Relaxed structures: ZnAl2O4

Biaxial strain was applied to ZnAl2O4 in the (001) plane. Positive strain is tensile. Indices refer to the conventional cell of the ordered crystal (Fd-3m). The atoms and the rest of the lattice relaxed, so that the only stress is the imposed one.

ZnAl2O4 (Fd-3m), -0.8% biaxial strain in the (001) plane, relaxed in PBE (VASP):
{"group": "I4_1/amd", "origin": 2, "cell": {"a": 5.736, "c": 8.247}, "sites": [["Al", "8c", 0, 0, 0], ["O", "16h", 0, 0.0275, 0.7656], ["Zn", "4b", 0, 0.25, 0.375]]}

ZnAl2O4 (Fd-3m), -1.6% biaxial strain in the (001) plane, relaxed in PBE (VASP):
{"group": "I4_1/amd", "origin": 2, "cell": {"a": 5.69, "c": 8.318}, "sites": [["Al", "8c", 0, 0, 0], ["O", "16h", 0, 0.026, 0.7667], ["Zn", "4b", 0, 0.25, 0.375]]}

ZnAl2O4 (Fd-3m), -2.4% biaxial strain in the (001) plane, relaxed in PBE (VASP):
{"group": "I4_1/amd", "origin": 2, "cell": {"a": 5.643, "c": 8.389}, "sites": [["Al", "8c", 0, 0, 0], ["O", "16h", 0, 0.0245, 0.7679], ["Zn", "4b", 0, 0.25, 0.375]]}

ZnAl2O4 (Fd-3m), -2.4% biaxial strain in the (001) plane, other dimensions held, relaxed in PBE (VASP):
{"group": "I4_1/amd", "origin": 2, "cell": {"a": 5.643, "c": 8.177}, "sites": [["Al", "8c", 0, 0, 0], ["O", "16h", 0, 0.0259, 0.766], ["Zn", "4b", 0, 0.25, 0.375]]}
